Relaxed structures: BeZn3Te4

Films of BeZn3Te4 with (100) faces were cut to different thicknesses. Each has the bulk's composition, and bare surfaces. The in-plane lattice was held at the bulk's, and all atoms relaxed.

BeZn3Te4 (I-42m), relaxed in HSE06:
{"group": "I-42m", "cell": {"a": 6.018, "c": 12.008}, "sites": [["Be", "2b", 0, 0, 0.5], ["Te", "8i", 0.2352, 0.2352, 0.3809], ["Zn", "2a", 0, 0, 0], ["Zn", "4d", 0, 0.5, 0.25]]}

BeZn3Te4 (I-42m), relaxed in r2SCAN+D3(BJ):
{"group": "I-42m", "cell": {"a": 5.964, "c": 11.904}, "sites": [["Be", "2b", 0, 0, 0.5], ["Te", "8i", 0.2367, 0.2367, 0.3803], ["Zn", "2a", 0, 0, 0], ["Zn", "4d", 0, 0.5, 0.25]]}

The (100) surface of BeZn3Te4 (I-42m), 6.0 Å film, relaxed in HSE06:
16
Lattice="12.0086 0 0 0 6.0182 0 0 0 18.7926" pbc="T T F"
Te 1.587 1.84 6.138
Te 10.421 4.178 6.138
Be 0 3.009 7.416
Zn 2.471 0.433 7.954
Zn 9.537 5.586 7.954
Zn 6.004 3.009 8.711
Te 10.489 1.766 9.155
Te 1.52 4.252 9.155
Te 4.485 1.243 9.638
Te 7.524 4.775 9.638
Zn 0 0 10.081
Zn 8.476 2.576 10.838
Zn 3.533 3.442 10.838
Be 6.004 0 11.377
Te 7.592 1.169 12.655
Te 4.417 4.849 12.655

The (100) surface of BeZn3Te4 (I-42m), 6.0 Å film, relaxed in PBEsol:
16
Lattice="11.8808 0 0 0 5.9514 0 0 0 18.7926" pbc="T T F"
Te 1.605 1.833 6.2
Te 10.276 4.119 6.2
Be 0 2.976 7.479
Zn 2.419 0.425 8.034
Zn 9.461 5.526 8.034
Zn 5.94 2.976 8.679
Te 10.381 1.776 9.148
Te 1.5 4.176 9.148
Te 4.44 1.2 9.645
Te 7.441 4.751 9.645
Zn 0 0 10.113
Zn 8.36 2.55 10.759
Zn 3.521 3.401 10.759
Be 5.94 0 11.313
Te 7.545 1.143 12.592
Te 4.336 4.809 12.592

The (100) surface of BeZn3Te4 (I-42m), 6.0 Å film, relaxed in r2SCAN:
16
Lattice="11.9768 0 0 0 6.0015 0 0 0 18.7926" pbc="T T F"
Te 1.584 1.799 6.136
Te 10.393 4.203 6.136
Be 0 3.001 7.396
Zn 2.463 0.445 7.985
Zn 9.514 5.557 7.985
Zn 5.988 3.001 8.748
Te 10.448 1.762 9.147
Te 1.529 4.239 9.147
Te 4.46 1.239 9.645
Te 7.517 4.763 9.645
Zn 0 0 10.045
Zn 8.451 2.556 10.808
Zn 3.526 3.446 10.808
Be 5.988 0 11.397
Te 7.572 1.202 12.656
Te 4.405 4.799 12.656

The (100) surface of BeZn3Te4 (I-42m), 6.0 Å film, relaxed in r2SCAN+D3(BJ):
16
Lattice="11.9065 0 0 0 5.9634 0 0 0 18.7926" pbc="T T F"
Te 1.594 1.801 6.148
Te 10.312 4.162 6.148
Be 0 2.982 7.415
Zn 2.441 0.423 7.99
Zn 9.465 5.541 7.99
Zn 5.953 2.982 8.694
Te 10.399 1.76 9.164
Te 1.508 4.203 9.164
Te 4.446 1.221 9.629
Te 7.461 4.742 9.629
Zn 0 0 10.099
Zn 8.395 2.559 10.803
Zn 3.512 3.405 10.803
Be 5.953 0 11.378
Te 7.548 1.181 12.645
Te 4.359 4.783 12.645

The (100) surface of BeZn3Te4 (I-42m), 8.9 Å film, relaxed in HSE06:
24
Lattice="12.0086 0 0 0 6.0182 0 0 0 21.7704" pbc="T T F"
Te 1.58 1.974 6.096
Te 10.428 4.044 6.096
Be 0 3.009 7.539
Zn 2.087 0.213 7.689
Zn 9.922 5.805 7.689
Zn 6.004 3.009 8.866
Te 10.656 1.643 9.27
Te 1.353 4.375 9.27
Te 4.42 1.212 9.428
Te 7.589 4.806 9.428
Zn 0 0 10.885
Be 6.004 0 10.885
Zn 2.991 3.009 10.885
Zn 9.017 3.009 10.885
Te 7.589 1.212 12.342
Te 4.42 4.806 12.342
Te 1.353 1.643 12.5
Te 10.656 4.375 12.5
Zn 6.004 3.009 12.904
Zn 9.922 0.213 14.081
Zn 2.087 5.805 14.081
Be 0 3.009 14.231
Te 10.428 1.974 15.675
Te 1.58 4.044 15.675

The (100) surface of BeZn3Te4 (I-42m), 8.9 Å film, relaxed in PBEsol:
24
Lattice="11.8808 0 0 0 5.9514 0 0 0 21.7704" pbc="T T F"
Te 1.555 1.956 6.135
Te 10.325 3.995 6.135
Be 0 2.976 7.607
Zn 2.065 0.237 7.752
Zn 9.816 5.714 7.752
Zn 5.94 2.976 8.96
Te 10.541 1.628 9.295
Te 1.34 4.323 9.295
Te 4.342 1.184 9.429
Te 7.538 4.768 9.429
Zn 0 0 10.885
Be 5.94 0 10.885
Zn 2.972 2.976 10.885
Zn 8.909 2.976 10.885
Te 7.538 1.184 12.342
Te 4.342 4.768 12.342
Te 1.34 1.628 12.476
Te 10.541 4.323 12.476
Zn 5.94 2.976 12.811
Zn 9.816 0.237 14.019
Zn 2.065 5.714 14.019
Be 0 2.976 14.164
Te 10.325 1.956 15.635
Te 1.555 3.995 15.635

The (100) surface of BeZn3Te4 (I-42m), 8.9 Å film, relaxed in r2SCAN:
24
Lattice="11.9768 0 0 0 6.0015 0 0 0 21.7704" pbc="T T F"
Te 1.584 1.942 6.094
Te 10.392 4.059 6.094
Be 0 3.001 7.522
Zn 2.097 0.24 7.735
Zn 9.88 5.762 7.735
Zn 5.988 3.001 8.89
Te 10.621 1.63 9.278
Te 1.356 4.371 9.278
Te 4.397 1.216 9.421
Te 7.58 4.785 9.421
Zn 0 0 10.885
Be 5.988 0 10.885
Zn 2.976 3.001 10.885
Zn 9.001 3.001 10.885
Te 7.58 1.216 12.35
Te 4.397 4.785 12.35
Te 1.356 1.63 12.492
Te 10.621 4.371 12.492
Zn 5.988 3.001 12.88
Zn 9.88 0.24 14.035
Zn 2.097 5.762 14.035
Be 0 3.001 14.249
Te 10.392 1.942 15.676
Te 1.584 4.059 15.676

The (100) surface of BeZn3Te4 (I-42m), 8.9 Å film, relaxed in r2SCAN+D3(BJ):
24
Lattice="11.9065 0 0 0 5.9634 0 0 0 21.7704" pbc="T T F"
Te 1.595 1.942 6.107
Te 10.312 4.022 6.107
Be 0 2.982 7.534
Zn 2.107 0.245 7.75
Zn 9.799 5.718 7.75
Zn 5.953 2.982 8.87
Te 10.559 1.621 9.281
Te 1.347 4.343 9.281
Te 4.367 1.204 9.423
Te 7.539 4.76 9.423
Zn 0 0 10.885
Be 5.953 0 10.885
Zn 2.954 2.982 10.885
Zn 8.952 2.982 10.885
Te 7.539 1.204 12.348
Te 4.367 4.76 12.348
Te 1.347 1.621 12.489
Te 10.559 4.343 12.489
Zn 5.953 2.982 12.9
Zn 9.799 0.245 14.021
Zn 2.107 5.718 14.021
Be 0 2.982 14.237
Te 10.312 1.942 15.664
Te 1.595 4.022 15.664

The (100) surface of BeZn3Te4 (I-42m), 11.9 Å film, relaxed in HSE06:
32
Lattice="12.0086 0 0 0 6.0182 0 0 0 24.7482" pbc="T T F"
Te 1.605 1.986 6.088
Te 10.404 4.032 6.088
Be 0 3.009 7.505
Zn 2.138 0.249 7.703
Zn 9.871 5.769 7.703
Zn 6.004 3.009 8.907
Te 10.656 1.638 9.242
Te 1.352 4.38 9.242
Te 4.433 1.178 9.427
Te 7.575 4.84 9.427
Zn 0 0 10.833
Zn 2.998 3.005 10.829
Zn 9.01 3.013 10.829
Be 6.004 0 10.944
Te 7.44 1.443 12.296
Te 4.568 4.575 12.296
Te 1.436 1.566 12.452
Te 10.573 4.452 12.452
Be 0 3.009 13.805
Zn 9.003 0.004 13.919
Zn 6.004 3.009 13.915
Zn 3.006 6.014 13.919
Te 10.437 1.831 15.322
Te 1.571 4.187 15.322
Te 4.652 1.371 15.506
Te 7.357 4.647 15.506
Zn 0 0 15.841
Zn 8.142 2.76 17.045
Zn 3.866 3.258 17.045
Be 6.004 0 17.243
Te 7.609 1.023 18.661
Te 4.4 4.996 18.661

The (100) surface of BeZn3Te4 (I-42m), 11.9 Å film, relaxed in PBEsol:
32
Lattice="11.8808 0 0 0 5.9514 0 0 0 24.7482" pbc="T T F"
Te 1.572 1.962 6.144
Te 10.309 3.99 6.144
Be 0 2.976 7.594
Zn 2.116 0.265 7.778
Zn 9.765 5.687 7.778
Zn 5.94 2.976 9.03
Te 10.539 1.628 9.284
Te 1.342 4.324 9.284
Te 4.358 1.142 9.442
Te 7.523 4.809 9.442
Zn 0 0 10.849
Zn 2.974 2.957 10.845
Zn 8.907 2.995 10.845
Be 5.94 0 10.959
Te 7.365 1.441 12.3
Te 4.516 4.51 12.3
Te 1.424 1.535 12.448
Te 10.457 4.417 12.448
Be 0 2.976 13.789
Zn 8.914 0.019 13.903
Zn 5.94 2.976 13.899
Zn 2.967 5.932 13.903
Te 10.299 1.833 15.306
Te 1.582 4.118 15.306
Te 4.599 1.348 15.464
Te 7.282 4.603 15.464
Zn 0 0 15.719
Zn 8.056 2.711 16.97
Zn 3.824 3.24 16.97
Be 5.94 0 17.154
Te 7.513 1.014 18.604
Te 4.368 4.938 18.604

The (100) surface of BeZn3Te4 (I-42m), 11.9 Å film, relaxed in r2SCAN:
32
Lattice="11.9768 0 0 0 6.0015 0 0 0 24.7482" pbc="T T F"
Te 1.605 1.951 6.089
Te 10.372 4.05 6.089
Be 0 3.001 7.491
Zn 2.147 0.273 7.749
Zn 9.83 5.728 7.749
Zn 5.988 3.001 8.936
Te 10.619 1.627 9.252
Te 1.358 4.375 9.252
Te 4.411 1.182 9.425
Te 7.566 4.819 9.425
Zn 0 0 10.83
Zn 2.988 3.001 10.833
Zn 8.988 3 10.833
Be 5.988 0 10.954
Te 7.428 1.45 12.307
Te 4.549 4.552 12.307
Te 1.439 1.551 12.441
Te 10.538 4.45 12.441
Be 0 3.001 13.794
Zn 3 0.001 13.915
Zn 5.988 3.001 13.918
Zn 8.977 6.001 13.915
Te 10.399 1.818 15.323
Te 1.578 4.183 15.323
Te 4.631 1.374 15.496
Te 7.346 4.628 15.496
Zn 0 0 15.812
Zn 8.135 2.727 16.999
Zn 3.842 3.274 16.999
Be 5.988 0 17.257
Te 7.593 1.049 18.659
Te 4.383 4.952 18.659

The (100) surface of BeZn3Te4 (I-42m), 11.9 Å film, relaxed in r2SCAN+D3(BJ):
32
Lattice="11.9065 0 0 0 5.9634 0 0 0 24.7482" pbc="T T F"
Te 1.612 1.949 6.11
Te 10.295 4.015 6.11
Be 0 2.982 7.514
Zn 2.154 0.273 7.769
Zn 9.753 5.69 7.769
Zn 5.953 2.982 8.927
Te 10.559 1.618 9.265
Te 1.348 4.345 9.265
Te 4.382 1.167 9.433
Te 7.525 4.797 9.433
Zn 0 0 10.84
Zn 2.969 2.979 10.837
Zn 8.938 2.984 10.837
Be 5.953 0 10.961
Te 7.385 1.443 12.305
Te 4.522 4.52 12.305
Te 1.432 1.539 12.443
Te 10.475 4.425 12.443
Be 0 2.982 13.787
Zn 8.922 0.003 13.911
Zn 5.953 2.982 13.909
Zn 2.984 5.961 13.911
Te 10.335 1.815 15.315
Te 1.571 4.148 15.315
Te 4.605 1.363 15.483
Te 7.301 4.6 15.483
Zn 0 0 15.822
Zn 8.107 2.708 16.979
Zn 3.8 3.255 16.979
Be 5.953 0 17.234
Te 7.565 1.033 18.638
Te 4.341 4.93 18.638

The (100) surface of BeZn3Te4 (I-42m), 14.9 Å film, relaxed in HSE06:
40
Lattice="12.0086 0 0 0 6.0182 0 0 0 27.726" pbc="T T F"
Te 1.609 1.999 6.076
Te 10.4 4.019 6.076
Be 0 3.009 7.499
Zn 2.127 0.249 7.68
Zn 9.882 5.769 7.68
Zn 6.004 3.009 8.896
Te 10.66 1.626 9.233
Te 1.348 4.392 9.233
Te 4.432 1.177 9.407
Te 7.577 4.841 9.407
Zn 2.989 3 10.804
Zn 9.019 3.018 10.804
Zn 0 0 10.851
Be 6.004 0 10.921
Te 7.441 1.443 12.273
Te 4.568 4.576 12.273
Te 1.432 1.602 12.445
Te 10.576 4.416 12.445
Zn 2.984 0 13.863
Zn 9.025 0 13.863
Be 0 3.009 13.863
Zn 6.004 3.009 13.863
Te 10.576 1.602 15.281
Te 1.432 4.416 15.281
Te 4.568 1.443 15.453
Te 7.441 4.576 15.453
Be 6.004 0 16.805
Zn 0 0 16.875
Zn 2.989 3.018 16.922
Zn 9.019 3 16.922
Te 7.577 1.177 18.319
Te 4.432 4.841 18.319
Te 1.348 1.626 18.493
Te 10.66 4.392 18.493
Zn 6.004 3.009 18.83
Zn 9.882 0.249 20.046
Zn 2.127 5.769 20.046
Be 0 3.009 20.227
Te 10.4 1.999 21.65
Te 1.609 4.019 21.65

The (100) surface of BeZn3Te4 (I-42m), 14.9 Å film, relaxed in PBEsol:
40
Lattice="11.8808 0 0 0 5.9514 0 0 0 27.726" pbc="T T F"
Te 1.58 1.981 6.152
Te 10.301 3.97 6.152
Be 0 2.976 7.61
Zn 2.102 0.266 7.772
Zn 9.779 5.685 7.772
Zn 5.94 2.976 9.031
Te 10.545 1.611 9.295
Te 1.336 4.34 9.295
Te 4.357 1.143 9.437
Te 7.524 4.809 9.437
Zn 2.967 2.957 10.834
Zn 8.913 2.995 10.834
Zn 0 0 10.893
Be 5.94 0 10.952
Te 7.365 1.436 12.296
Te 4.515 4.515 12.296
Te 1.424 1.579 12.456
Te 10.457 4.373 12.456
Zn 2.955 0 13.863
Zn 8.925 0 13.863
Be 0 2.976 13.863
Zn 5.94 2.976 13.863
Te 10.457 1.579 15.27
Te 1.424 4.373 15.27
Te 4.515 1.436 15.43
Te 7.365 4.515 15.43
Zn 0 0 16.833
Be 5.94 0 16.774
Zn 2.967 2.995 16.892
Zn 8.913 2.957 16.892
Te 7.524 1.143 18.289
Te 4.357 4.809 18.289
Te 1.336 1.611 18.431
Te 10.545 4.34 18.431
Zn 5.94 2.976 18.695
Zn 9.779 0.266 19.954
Zn 2.102 5.685 19.954
Be 0 2.976 20.116
Te 10.301 1.981 21.574
Te 1.58 3.97 21.574

The (100) surface of BeZn3Te4 (I-42m), 14.9 Å film, relaxed in r2SCAN:
40
Lattice="11.9768 0 0 0 6.0015 0 0 0 27.726" pbc="T T F"
Te 1.609 1.964 6.08
Te 10.368 4.037 6.08
Be 0 3.001 7.489
Zn 2.135 0.272 7.729
Zn 9.842 5.729 7.729
Zn 5.988 3.001 8.93
Te 10.623 1.615 9.247
Te 1.354 4.387 9.247
Te 4.409 1.181 9.408
Te 7.568 4.821 9.408
Zn 2.979 2.995 10.812
Zn 8.998 3.006 10.812
Zn 0 0 10.853
Be 5.988 0 10.933
Te 7.43 1.448 12.287
Te 4.547 4.554 12.287
Te 1.435 1.588 12.438
Te 10.542 4.413 12.438
Zn 2.974 0 13.863
Zn 9.003 0 13.863
Be 0 3.001 13.863
Zn 5.988 3.001 13.863
Te 10.542 1.588 15.288
Te 1.435 4.413 15.288
Te 4.547 1.448 15.439
Te 7.43 4.554 15.439
Be 5.988 0 16.793
Zn 0 0 16.873
Zn 2.979 3.006 16.914
Zn 8.998 2.995 16.914
Te 7.568 1.181 18.318
Te 4.409 4.821 18.318
Te 1.354 1.615 18.479
Te 10.623 4.387 18.479
Zn 5.988 3.001 18.796
Zn 9.842 0.272 19.997
Zn 2.135 5.729 19.997
Be 0 3.001 20.237
Te 10.368 1.964 21.646
Te 1.609 4.037 21.646

The (100) surface of BeZn3Te4 (I-42m), 14.9 Å film, relaxed in r2SCAN+D3(BJ):
40
Lattice="11.9065 0 0 0 5.9634 0 0 0 27.726" pbc="T T F"
Te 1.617 1.963 6.109
Te 10.29 4 6.109
Be 0 2.982 7.521
Zn 2.14 0.273 7.756
Zn 9.766 5.691 7.756
Zn 5.953 2.982 8.932
Te 10.563 1.605 9.269
Te 1.344 4.359 9.269
Te 4.38 1.165 9.424
Te 7.527 4.798 9.424
Zn 2.96 2.975 10.823
Zn 8.946 2.989 10.823
Zn 0 0 10.873
Be 5.953 0 10.948
Te 7.386 1.44 12.294
Te 4.521 4.523 12.294
Te 1.427 1.579 12.447
Te 10.479 4.384 12.447
Zn 2.959 0 13.863
Zn 8.948 0 13.863
Be 0 2.982 13.863
Zn 5.953 2.982 13.863
Te 10.479 1.579 15.279
Te 1.427 4.384 15.279
Te 4.521 1.44 15.432
Te 7.386 4.523 15.432
Be 5.953 0 16.778
Zn 0 0 16.853
Zn 2.96 2.989 16.903
Zn 8.946 2.975 16.903
Te 7.527 1.165 18.302
Te 4.38 4.798 18.302
Te 1.344 1.605 18.458
Te 10.563 4.359 18.458
Zn 5.953 2.982 18.794
Zn 9.766 0.273 19.97
Zn 2.14 5.691 19.97
Be 0 2.982 20.205
Te 10.29 1.963 21.617
Te 1.617 4 21.617
